Relaxed structures: La2Cu2GeSn

In La2Cu2GeSn, every La atom was replaced by Y, Pr, Nd or Gd. Each began in the structure of La2Cu2GeSn, and the atoms and the lattice relaxed within its symmetry.

La2Cu2GeSn (P-6m2), relaxed in PBEsol (our DFT code):
{"group": "P-6m2", "cell": {"a": 4.41, "c": 8.085}, "sites": [["Cu", "1c", "1/3", "2/3", 0], ["Cu", "1f", "2/3", "1/3", 0.5], ["Ge", "1e", "2/3", "1/3", 0], ["La", "2g", 0, 0, 0.2393], ["Sn", "1d", "1/3", "2/3", 0.5]]}

La2Cu2GeSn (P-6m2), relaxed in vdW-DF3-opt2 (Quantum ESPRESSO):
{"group": "P-6m2", "cell": {"a": 4.436, "c": 8.139}, "sites": [["Cu", "1c", "1/3", "2/3", 0], ["Cu", "1f", "2/3", "1/3", 0.5], ["Ge", "1e", "2/3", "1/3", 0], ["La", "2g", 0, 0, 0.2394], ["Sn", "1d", "1/3", "2/3", 0.5]]}

Y2Cu2GeSn (P-6m2), unstable to distortion according to a learned potential, relaxed in vdW-DF3-opt2 (Quantum ESPRESSO):
{"group": "P-6m2", "cell": {"a": 4.333, "c": 7.435}, "sites": [["Cu", "1c", "1/3", "2/3", 0], ["Cu", "1f", "2/3", "1/3", 0.5], ["Ge", "1e", "2/3", "1/3", 0], ["Sn", "1d", "1/3", "2/3", 0.5], ["Y", "2g", 0, 0, 0.2403]]}

Y2Cu2GeSn (P-6m2), unstable to distortion according to a learned potential, relaxed in LDA (Quantum ESPRESSO):
{"group": "P-6m2", "cell": {"a": 4.266, "c": 7.31}, "sites": [["Cu", "1c", "1/3", "2/3", 0], ["Cu", "1f", "2/3", "1/3", 0.5], ["Ge", "1e", "2/3", "1/3", 0], ["Sn", "1d", "1/3", "2/3", 0.5], ["Y", "2g", 0, 0, 0.2402]]}

Y2Cu2GeSn (P-6m2), unstable to distortion according to a learned potential, relaxed in r2SCAN (our DFT code):
{"group": "P-6m2", "cell": {"a": 4.328, "c": 7.607}, "sites": [["Cu", "1c", "1/3", "2/3", 0], ["Cu", "1f", "2/3", "1/3", 0.5], ["Ge", "1e", "2/3", "1/3", 0], ["Sn", "1d", "1/3", "2/3", 0.5], ["Y", "2g", 0, 0, 0.2401]]}

Pr2Cu2GeSn (P-6m2), spin-polarized, relaxed in r2SCAN (our DFT code):
{"group": "P-6m2", "cell": {"a": 4.362, "c": 8.445}, "sites": [["Cu", "1c", "1/3", "2/3", 0], ["Cu", "1f", "2/3", "1/3", 0.5], ["Ge", "1e", "2/3", "1/3", 0], ["Pr", "2g", 0, 0, 0.2342], ["Sn", "1d", "1/3", "2/3", 0.5]]}

Gd2Cu2GeSn (P-6m2), spin-polarized, unstable to distortion according to a learned potential, relaxed in r2SCAN (our DFT code):
{"group": "P-6m2", "cell": {"a": 4.346, "c": 7.712}, "sites": [["Cu", "1c", "1/3", "2/3", 0], ["Cu", "1f", "2/3", "1/3", 0.5], ["Gd", "2g", 0, 0, 0.2389], ["Ge", "1e", "2/3", "1/3", 0], ["Sn", "1d", "1/3", "2/3", 0.5]]}

Gd2Cu2GeSn (P-6m2), spin-polarized, unstable to distortion according to a learned potential, relaxed in HSE06 (our DFT code):
{"group": "P-6m2", "cell": {"a": 4.394, "c": 7.618}, "sites": [["Cu", "1c", "1/3", "2/3", 0], ["Cu", "1f", "2/3", "1/3", 0.5], ["Gd", "2g", 0, 0, 0.2407], ["Ge", "1e", "2/3", "1/3", 0], ["Sn", "1d", "1/3", "2/3", 0.5]]}

Y2Cu2GeSn (P-6m2), held on the lattice of La2Cu2GeSn, relaxed in PBEsol (our DFT code):
{"group": "P-6m2", "cell": {"a": 4.41, "c": 8.085}, "sites": [["Cu", "1c", "1/3", "2/3", 0], ["Cu", "1f", "2/3", "1/3", 0.5], ["Ge", "1e", "2/3", "1/3", 0], ["Sn", "1d", "1/3", "2/3", 0.5], ["Y", "2g", 0, 0, 0.2384]]}

Y2Cu2GeSn (P-6m2), held on the lattice of La2Cu2GeSn, relaxed in r2SCAN (our DFT code):
{"group": "P-6m2", "cell": {"a": 4.437, "c": 8.323}, "sites": [["Cu", "1c", "1/3", "2/3", 0], ["Cu", "1f", "2/3", "1/3", 0.5], ["Ge", "1e", "2/3", "1/3", 0], ["Sn", "1d", "1/3", "2/3", 0.5], ["Y", "2g", 0, 0, 0.238]]}
